Crystal record: ZrPt5Ag2 (I4/mmm)

This crystal was derived from ZrPd5Ag2 (I4/mmm) by replacing Pd by Pt.

Method
VASP relaxed the cell in r2SCAN, with PBE PAW potentials (Zr_sv, Ag, Pt), a 450 eV cutoff, Gaussian smearing of 0.1 eV. A copy was also relaxed with PBEsol (VASP) and the machine-learned potential MACE-MPA-0.

Computing times, on virtual CPUs of a shared Intel Xeon server
Method | k-points | One run
r2SCAN (VASP) | 10×10×10 | 4 min on 4 CPUs
PBEsol (VASP) | 10×10×10 | 3.8 min on 1 CPU
MACE-MPA-0 | n/a | under 1 s on 1 CPU
One run is the wall time to compute the 8-atom cell from scratch, at fixed geometry with those k-points, plus any analysis of its bands, orbitals and charges, which differs between methods.

Optical values are for the mean permittivity over polarisations, from direct transitions, broadened by 0.1 eV or more, and lack excitons, local fields and phonons. They have a k-mesh of their own (14×14×14), which can leave them a few per cent off. Free electrons have Gaussian fillings of 0.2 eV here, and an assumed damping of 0.1 eV. In tests on known metals, the reflectance of orange or red light was typically 5 points off, but up to 30 in coloured ones such as copper and gold. In tests on known crystals, the index and extinction at 193 nm were typically 0.1 off, and at times 0.6. The density of states is a broadened average over interpolated bands, and can be 20% or more from the value at the Fermi level itself.

Structure
{"space_group": "I4/mmm (No. 139)", "abc_angstrom": [4.041, 4.041, 15.987], "angles": [90, 90, 90], "sites": [["Zr", "2a", 0, 0, 0], ["Pt", "2b", 0, 0, 0.5], ["Pt", "8g", 0, 0.5, 0.1217], ["Ag", "4e", 0, 0, 0.2519]]}

Properties
Property | r2SCAN | PBEsol | MACE-MPA-0
Formation energy (eV/atom) | −0.559 | −0.513 | −0.497
Volume per atom (Å³) | 16.32 | 15.88 | 16.72
Reflectance at 589 nm (%) | 56.8 | 58.1 | n/a
Refractive index at 589 nm | 3.82 | 3.84 | n/a
Extinction coefficient at 193 nm | 1.86 | 1.87 | n/a
Bulk modulus (GPa) | n/a | n/a | 154
Density of states at E_F (states/eV per atom) | 0.60 | 0.63 | n/a

It has no band gap in r2SCAN, and the states at the Fermi level are mainly Pt d.

Stability
At 0 K, MACE-MPA-0 finds no imaginary vibration in a supercell of 32 atoms.